Crystal record: Cu2NiSn3 (Cmmm)

This crystal was built from Fe2CoSn3 (Cmmm) by replacing Co by Ni, then replacing Fe by Cu.

The DFT code relaxed the cell in r2SCAN, with the DFT code's soft PAW datasets, plane waves to 500 eV, Gaussian smearing of 0.1 eV. A copy was also relaxed with the hybrid HSE06, PBEsol and the machine-learned potential PET-OMat-S.

Computing times, on virtual CPUs of a shared AMD EPYC server
Method | k-points | One run
r2SCAN | 8×8×8 | 79 s on 1 CPU
PBEsol | 8×8×8 | 48 s on 1 CPU
r2SCAN (second run) | 8×8×8 | 41 s on 1 CPU
HSE06 | 7×7×7 | 43 s on 6 CPUs
PET-OMat-S | n/a | under 1 s on 1 CPU
PBEsol+DMFT (w2dynamics) | 8×8×8 | not given
One run is the wall time to compute the 6-atom cell from scratch, at fixed geometry with those k-points, plus any analysis of its bands, orbitals and charges, which differs between methods. DMFT's k-points and times are for primitive cells, which can have fewer atoms, and one run covers its bands and all the iterations of its loop.

The properties listed below are for a state with no moment on Ni. HSE06 tends to make a metal's bands too wide and its moments too large, so a GGA is often nearer to measurement. The density of states is a broadened average over interpolated bands, and can be 20% or more from the value at the Fermi level itself.

The crystal is orthorhombic (Cmmm). Its primitive cell in POSCAR format:
Cu2NiSn3
1.0
2.6177 -4.7435 0
2.6177 4.7435 0
0 0 4.4091
Cu Ni Sn
2 1 3
Direct
0 0.5 0
0.5 0 0
0 0 0
0.5 0.5 0
0.8409 0.1591 0.5
0.1591 0.8409 0.5

At 0 K, PBEsol finds no imaginary vibration at the zone centre.

Formation energy (eV/atom): r2SCAN gives 0.020, HSE06 gives −0.048, PBEsol gives −0.071, PET-OMat-S gives −0.052
Volume per atom (Å³): r2SCAN gives 18.25, HSE06 gives 18.39, PBEsol gives 17.95, PET-OMat-S gives 18.80
Bulk modulus (GPa): r2SCAN gives 97, PBEsol gives 100, PET-OMat-S gives 91
Density of states at E_F (states/eV per atom): r2SCAN gives 0.40, HSE06 gives 0.31, PBEsol gives 0.41
Shear modulus (GPa): r2SCAN gives 35, PBEsol gives 36, PET-OMat-S gives 29
Debye temperature from elasticity (K): r2SCAN gives 264, PBEsol gives 264, PET-OMat-S gives 241
Highest phonon at Γ (cm⁻¹): HSE06 gives 204, PBEsol gives 211, PET-OMat-S gives 202

It has no band gap in r2SCAN, and the states at the Fermi level are mainly Sn p and Ni d. It has none in HSE06 either. Dynamical mean-field theory (PBEsol+DMFT in w2dynamics; U = 8.5 eV and J = 0.93 eV on Ni d) describes the paramagnet at 600 K. Such results depend on U and J. The paramagnet is a Fermi liquid. It has a mass enhancement of 1.1 and no large unscreened d moment.